Relaxed structures: Mn4Al11

In Mn4Al11, one Mn atom in 8 (site 1 of 2) was replaced by Ti, Cr or Co. All runs used one cell of 30 atoms, in which the atoms and the lattice relaxed.

Mn4Al11 (P-1), spin-polarized, relaxed in PBE (VASP):
{"group": "P-1", "cell": {"a": 5.024, "b": 5.046, "c": 8.77, "alpha": 105.31, "beta": 90.08, "gamma": 100.43}, "sites": [["Al", "1a", 0, 0, 0], ["Al", "2i", 0.0517, 0.1804, 0.325], ["Al", "2i", 0.1552, 0.469, 0.8734], ["Al", "2i", 0.199, 0.7302, 0.3675], ["Al", "2i", 0.4323, 0.6712, 0.6261], ["Al", "2i", 0.4937, 0.8923, 0.1252], ["Mn", "2i", 0.2858, 0.1494, 0.5985], ["Mn", "2i", 0.3355, 0.3891, 0.1331]]}

Ti substituting for Mn (site 1 of 2) in Mn4Al11 (P-1), 1 in 8, spin-polarized, relaxed in PBE (VASP):
30
Lattice="-4.1072 5.0154 0.0912 -5.9287 -5.0501 0.0441 -0.7107 -2.6553 8.5334" pbc="T T T"
Al -5.938 -5.047 0.088
Al -5.006 -0.02 0.072
Al -6.263 -2.407 1.084
Al -7.494 0.791 1.144
Al -2.446 0.848 1.088
Al -5.337 2.632 1.145
Mn -8.664 -1.667 1.219
Mn -3.659 -1.668 1.196
Al -4.813 -0.088 2.742
Al -5.679 -5.147 2.835
Al -4.839 -2.67 3.226
Al -7.316 -0.913 3.241
Al -2.36 -0.7 3.203
Al -3.711 2.264 3.194
Mn -7.214 -3.397 3.526
Ti -6.412 1.677 3.589
Mn -4.365 -4.308 5.077
Mn -3.554 0.713 5.161
Al -6.983 -5.027 5.416
Al -8.396 -1.859 5.446
Al -3.407 -1.777 5.441
Al -6.029 -0.039 5.506
Al -5.95 -2.658 5.889
Al -5.026 2.426 5.962
Mn -2.046 -1.008 7.439
Al -5.377 -5.316 7.489
Al -8.303 -3.512 7.538
Al -3.27 -3.522 7.468
Mn -7.08 -1.057 7.49
Al -4.464 -0.268 7.562

Cr substituting for Mn (site 1 of 2) in Mn4Al11 (P-1), 1 in 8, spin-polarized, relaxed in PBE (VASP):
30
Lattice="-4.1164 4.9754 0.0905 -5.9249 -4.9964 0.0723 -0.7314 -2.65 8.4751" pbc="T T T"
Al -5.923 -4.995 0.075
Al -5.02 -0.005 0.086
Al -6.263 -2.37 1.148
Al -2.435 0.828 1.099
Mn -3.67 -1.632 1.181
Al -7.462 0.817 1.191
Al -5.358 2.619 1.169
Mn -8.679 -1.644 1.255
Al -5.755 -5.127 2.817
Al -4.852 -0.132 2.804
Al -4.677 -2.756 3.183
Al -2.393 -0.762 3.195
Al -3.729 2.213 3.182
Al -7.397 -0.81 3.271
Mn -7.188 -3.333 3.516
Cr -6.298 1.661 3.537
Mn -4.477 -4.324 5.11
Mn -3.577 0.665 5.131
Al -7.025 -4.908 5.441
Al -8.39 -1.884 5.441
Al -3.367 -1.858 5.365
Al -6.117 0.071 5.461
Al -5.928 -2.554 5.827
Al -5.031 2.436 5.831
Al -3.313 -3.486 7.446
Mn -2.082 -1.02 7.38
Al -5.412 -5.285 7.471
Al -8.333 -3.492 7.531
Mn -7.107 -1.037 7.456
Al -4.505 -0.297 7.485

Co substituting for Mn (site 1 of 2) in Mn4Al11 (P-1), 1 in 8, spin-polarized, relaxed in PBE (VASP):
30
Lattice="-4.1135 4.9421 0.0742 -5.9358 -4.9759 0.063 -0.7144 -2.6458 8.4569" pbc="T T T"
Al -5.941 -4.972 0.084
Al -5.028 -0.02 0.072
Al -7.478 0.799 1.141
Al -2.457 0.817 1.1
Al -5.368 2.594 1.138
Al -6.268 -2.364 1.161
Mn -3.675 -1.632 1.157
Mn -8.705 -1.649 1.253
Al -5.766 -5.082 2.805
Al -4.85 -0.15 2.824
Al -4.617 -2.775 3.17
Al -2.379 -0.801 3.174
Al -3.769 2.214 3.201
Al -7.43 -0.79 3.255
Co -6.288 1.631 3.439
Mn -7.213 -3.318 3.495
Mn -4.499 -4.296 5.105
Mn -3.53 0.628 5.102
Al -3.341 -1.903 5.345
Al -6.994 -4.904 5.409
Al -8.372 -1.876 5.412
Al -6.138 0.117 5.4
Al -5.915 -2.525 5.788
Al -4.955 2.406 5.849
Al -5.399 -5.261 7.435
Al -3.295 -3.479 7.427
Mn -7.089 -1.049 7.43
Mn -2.071 -1.044 7.355
Al -4.506 -0.317 7.434
Al -8.317 -3.506 7.491
